Relaxed structures: ZrTa2C3

The Zr and Ta atoms of ZrTa2C3 were arranged in different patterns on the sites that they share. All patterns used one cell of 12 atoms with 6 of these sites, and the atoms and the lattice relaxed.

ZrTa2C3 (P2/m), relaxed in r2SCAN:
{"group": "P2/m", "cell": {"a": 5.557, "b": 3.206, "c": 7.859, "beta": 90.15}, "sites": [["C", "1a", 0, 0, 0], ["C", "1e", 0.5, 0.5, 0], ["C", "2m", 0.327, 0, 0.6629], ["C", "2n", 0.1598, 0.5, 0.3404], ["Ta", "1c", 0, 0, 0.5], ["Ta", "1h", 0.5, 0.5, 0.5], ["Ta", "2n", 0.1672, 0.5, 0.8332], ["Zr", "2m", 0.3328, 0, 0.1707]]}

ZrTa2C3 (P2/m), relaxed in PBEsol:
{"group": "P2/m", "cell": {"a": 5.523, "b": 3.185, "c": 7.811, "beta": 90.14}, "sites": [["C", "1a", 0, 0, 0], ["C", "1e", 0.5, 0.5, 0], ["C", "2m", 0.3274, 0, 0.6632], ["C", "2n", 0.1602, 0.5, 0.3401], ["Ta", "1c", 0, 0, 0.5], ["Ta", "1h", 0.5, 0.5, 0.5], ["Ta", "2n", 0.1672, 0.5, 0.8333], ["Zr", "2m", 0.3327, 0, 0.1707]]}

ZrTa2C3 (C2/m), relaxed in r2SCAN:
{"group": "C2/m", "cell": {"a": 5.557, "b": 3.206, "c": 7.867, "beta": 90.04}, "sites": [["C", "2d", 0, 0.5, 0.5], ["C", "4i", 0.1667, 0, 0.8211], ["Ta", "4i", 0.167, 0, 0.3384], ["Zr", "2b", 0, 0.5, 0]]}
